Relaxed structures: Ti2CrN3

The amount of W in Ti2CrN3 was varied, by putting it in place of one Ti atom in cells of 24 and 12 atoms. In each cell the atoms and the lattice relaxed.

W substituting for Ti in Ti2CrN3 (P-3m1), 12.5% W, spin-polarized, relaxed in PBE (VASP):
{"group": "P3m1", "cell": {"a": 6.017, "c": 7.206}, "sites": [["Cr", "1c", "2/3", "1/3", 0.0025], ["Cr", "3d", 0.1671, 0.3342, 0.0032], ["N", "1a", 0, 0, 0.1605], ["N", "1b", "1/3", "2/3", 0.8413], ["N", "1c", "2/3", "1/3", 0.5012], ["N", "3d", 0.1725, 0.3449, 0.4975], ["N", "3d", 0.3288, 0.1644, 0.8393], ["N", "3d", 0.5014, 0.0028, 0.1587], ["Ti", "1b", "1/3", "2/3", 0.3287], ["Ti", "3d", 0.3297, 0.1649, 0.3348], ["Ti", "3d", 0.5002, 0.0004, 0.671], ["W", "1a", 0, 0, 0.6522]]}

W substituting for Ti in Ti2CrN3 (P-3m1), 12.5% W, spin-polarized, relaxed in r2SCAN (VASP):
{"group": "P3m1", "cell": {"a": 6.005, "c": 7.234}, "sites": [["Cr", "1c", "2/3", "1/3", 0.0029], ["Cr", "3d", 0.1668, 0.3336, 0.0014], ["N", "1a", 0, 0, 0.1628], ["N", "1b", "1/3", "2/3", 0.8402], ["N", "1c", "2/3", "1/3", 0.5013], ["N", "3d", 0.1745, 0.3491, 0.4976], ["N", "3d", 0.3293, 0.1646, 0.8373], ["N", "3d", 0.501, 0.0021, 0.1611], ["Ti", "1b", "1/3", "2/3", 0.3272], ["Ti", "3d", 0.3276, 0.1638, 0.3406], ["Ti", "3d", 0.5002, 0.0005, 0.6683], ["W", "1a", 0, 0, 0.6463]]}

W substituting for Ti in Ti2CrN3 (P-3m1), 25% W, spin-polarized, relaxed in PBE (VASP):
12
Lattice="0 1.4959 -2.591 0 1.4959 2.591 14.6337 0 0" pbc="T T T"
N 1.121 1.496 -0.864
W 4.849 1.496 -0.864
N 8.52 1.496 -0.864
Ti 12.237 1.496 -0.864
N 3.534 0 0
Cr 7.482 0 0
N 11.013 0 0
Cr 14.619 0 0
Ti 2.307 1.496 0.864
N 6.179 1.496 0.864
Ti 9.795 1.496 0.864
N 13.463 1.496 0.864

W substituting for Ti in Ti2CrN3 (P-3m1), 25% W, spin-polarized, relaxed in r2SCAN (VASP):
12
Lattice="0 1.4911 -2.5826 0 1.4911 2.5826 14.7232 0 0" pbc="T T T"
N 1.153 1.491 -0.861
W 4.869 1.491 -0.861
N 8.595 1.491 -0.861
Ti 12.268 1.491 -0.861
N 3.562 0 0
Cr 7.466 0 0
N 11.076 0 0
Cr 14.706 0 0
Ti 2.365 1.491 0.861
N 6.226 1.491 0.861
Ti 9.887 1.491 0.861
N 13.529 1.491 0.861
